SnAs2P2I2 (R3m)

SnAs2P2I2 was built from SnBi2P2I2 (R3m; itself made from MnBi2Te4 by substitution) by replacing Bi by As.

Method
The geometry is from PBE+D3(BJ) (VASP, 450 eV cutoff) under symmetry constraints.

Computing times, on virtual CPUs of a shared server
Method | k-points | One run
PBE+D3(BJ) (VASP) | 12×12×12 | 4.6 min on 2 CPUs
One run is the wall time to compute the 7-atom cell from scratch, at fixed geometry with those k-points, plus any analysis of its bands, orbitals and charges, which differs between methods.

A machine-learned potential finds that this structure, once disturbed, distorts and gains at least 95 meV per atom. The density of states is a broadened average over interpolated bands, and can be 20% or more from the value at the Fermi level itself. The orbitals' densities at the program's own Fermi level add up to more than the PBE+D3(BJ) density of states. Two such values in three are over 10% too low, and some by half. The formation energy's elemental references include the I2 molecule and orthorhombic P.

Structure
The crystal is trigonal (R3m). Its primitive cell in POSCAR format:
SnAs2P2I2
1.0
-1.9541 3.3847 0
1.9541 3.3847 0
1.9541 -1.1282 -13.0405
P Sn I As
2 1 2 2
Direct
0.7453 0.1274 0.6179
0.5639 0.718 0.8459
0.9639 0.018 0.9459
0.292 0.854 0.438
0.4346 0.2827 0.1519
0.8645 0.5678 0.2967
0.1359 0.4321 0.7038

Stability
In PBE+D3(BJ) it is unstable against its elements.

Properties
Property | PBE+D3(BJ)
Formation energy (eV/atom) | 0.057
Volume per atom (Å³) | 24.64
Density of states at E_F (states/eV per atom) | 0.20

It has no band gap in PBE+D3(BJ), and the states at the Fermi level are mainly As p and I p.